Relaxed structures: MgCuSn

In MgCuSn, every Cu atom was replaced by Li or Au. Each began in the structure of MgCuSn, and the atoms and the lattice relaxed within its symmetry.

MgCuSn (F-43m), relaxed in PBE (VASP):
{"group": "F-43m", "cell": {"a": 6.248}, "sites": [["Cu", "4a", 0, 0, 0], ["Mg", "4d", 0.25, 0.25, 0.75], ["Sn", "4c", 0.25, 0.25, 0.25]]}

MgCuSn (F-43m), relaxed in PW91 (Quantum ESPRESSO):
{"group": "F-43m", "cell": {"a": 6.241}, "sites": [["Cu", "4a", 0, 0, 0], ["Mg", "4d", 0.25, 0.25, 0.75], ["Sn", "4c", 0.25, 0.25, 0.25]]}

MgCuSn (F-43m), relaxed in SCAN (GPAW):
{"group": "F-43m", "cell": {"a": 6.145}, "sites": [["Cu", "4a", 0, 0, 0], ["Mg", "4d", 0.25, 0.25, 0.75], ["Sn", "4c", 0.25, 0.25, 0.25]]}

MgLiSn (F-43m), relaxed in PBE (VASP):
{"group": "F-43m", "cell": {"a": 6.428}, "sites": [["Li", "4a", 0, 0, 0], ["Mg", "4d", 0.25, 0.25, 0.75], ["Sn", "4c", 0.25, 0.25, 0.25]]}

MgLiSn (F-43m), relaxed in PW91 (Quantum ESPRESSO):
{"group": "F-43m", "cell": {"a": 6.432}, "sites": [["Li", "4a", 0, 0, 0], ["Mg", "4d", 0.25, 0.25, 0.75], ["Sn", "4c", 0.25, 0.25, 0.25]]}

MgLiSn (F-43m), relaxed in SCAN (GPAW):
{"group": "F-43m", "cell": {"a": 6.376}, "sites": [["Li", "4a", 0, 0, 0], ["Mg", "4d", 0.25, 0.25, 0.75], ["Sn", "4c", 0.25, 0.25, 0.25]]}

MgAuSn (F-43m), relaxed in PBE (VASP):
{"group": "F-43m", "cell": {"a": 6.51}, "sites": [["Au", "4a", 0, 0, 0], ["Mg", "4d", 0.25, 0.25, 0.75], ["Sn", "4c", 0.25, 0.25, 0.25]]}

MgAuSn (F-43m), relaxed in PW91 (Quantum ESPRESSO):
{"group": "F-43m", "cell": {"a": 6.509}, "sites": [["Au", "4a", 0, 0, 0], ["Mg", "4d", 0.25, 0.25, 0.75], ["Sn", "4c", 0.25, 0.25, 0.25]]}

MgAuSn (F-43m), relaxed in SCAN (GPAW):
{"group": "F-43m", "cell": {"a": 6.383}, "sites": [["Au", "4a", 0, 0, 0], ["Mg", "4d", 0.25, 0.25, 0.75], ["Sn", "4c", 0.25, 0.25, 0.25]]}

MgAuSn (F-43m), held on the lattice of MgCuSn, relaxed in PBE (VASP):
{"group": "F-43m", "cell": {"a": 6.248}, "sites": [["Au", "4a", 0, 0, 0], ["Mg", "4d", 0.25, 0.25, 0.75], ["Sn", "4c", 0.25, 0.25, 0.25]]}

MgAuSn (F-43m), held on the lattice of MgCuSn, relaxed in PW91 (Quantum ESPRESSO):
{"group": "F-43m", "cell": {"a": 6.241}, "sites": [["Au", "4a", 0, 0, 0], ["Mg", "4d", 0.25, 0.25, 0.75], ["Sn", "4c", 0.25, 0.25, 0.25]]}

MgAuSn (F-43m), held on the lattice of MgCuSn, relaxed in SCAN (GPAW):
{"group": "F-43m", "cell": {"a": 6.146}, "sites": [["Au", "4a", 0, 0, 0], ["Mg", "4d", 0.25, 0.25, 0.75], ["Sn", "4c", 0.25, 0.25, 0.25]]}
